Relaxed structures: SiSn

In SiSn, every Sn atom was replaced by Ge or Ta. Each began in the structure of SiSn, and the atoms and the lattice relaxed within its symmetry.

SiGe (I-4m2), held on the lattice of SiSn, relaxed in PBEsol (VASP):
{"group": "I-4m2", "cell": {"a": 5.302, "c": 2.993}, "sites": [["Ge", "2a", 0, 0, 0], ["Si", "2d", 0, 0.5, 0.75]]}
